Relaxed structures: Ag4Cl3Br

In Ag4Cl3Br, every Ag atom was replaced by Li, Na, Cu or Au. Each began in the structure of Ag4Cl3Br, and the atoms and the lattice relaxed within its symmetry.

Ag4Cl3Br (P4/mmm), unstable to distortion according to a learned potential, relaxed in PBEsol (VASP):
{"group": "P4/mmm", "cell": {"a": 3.375, "c": 13.46}, "sites": [["Ag", "2g", 0, 0, 0.1334], ["Ag", "2g", 0, 0, 0.378], ["Br", "1c", 0.5, 0.5, 0], ["Cl", "1d", 0.5, 0.5, 0.5], ["Cl", "2h", 0.5, 0.5, 0.2554]]}

Cu4Cl3Br (P4/mmm), unstable to distortion according to a learned potential, relaxed in PBEsol (VASP):
{"group": "P4/mmm", "cell": {"a": 3.171, "c": 12.633}, "sites": [["Br", "1c", 0.5, 0.5, 0], ["Cl", "1d", 0.5, 0.5, 0.5], ["Cl", "2h", 0.5, 0.5, 0.2555], ["Cu", "2g", 0, 0, 0.1343], ["Cu", "2g", 0, 0, 0.3785]]}

Na4Cl3Br (P4/mmm), held on the lattice of Ag4Cl3Br, relaxed in PBEsol (VASP):
{"group": "P4/mmm", "cell": {"a": 3.375, "c": 13.461}, "sites": [["Br", "1c", 0.5, 0.5, 0], ["Cl", "1d", 0.5, 0.5, 0.5], ["Cl", "2h", 0.5, 0.5, 0.2545], ["Na", "2g", 0, 0, 0.1323], ["Na", "2g", 0, 0, 0.3773]]}
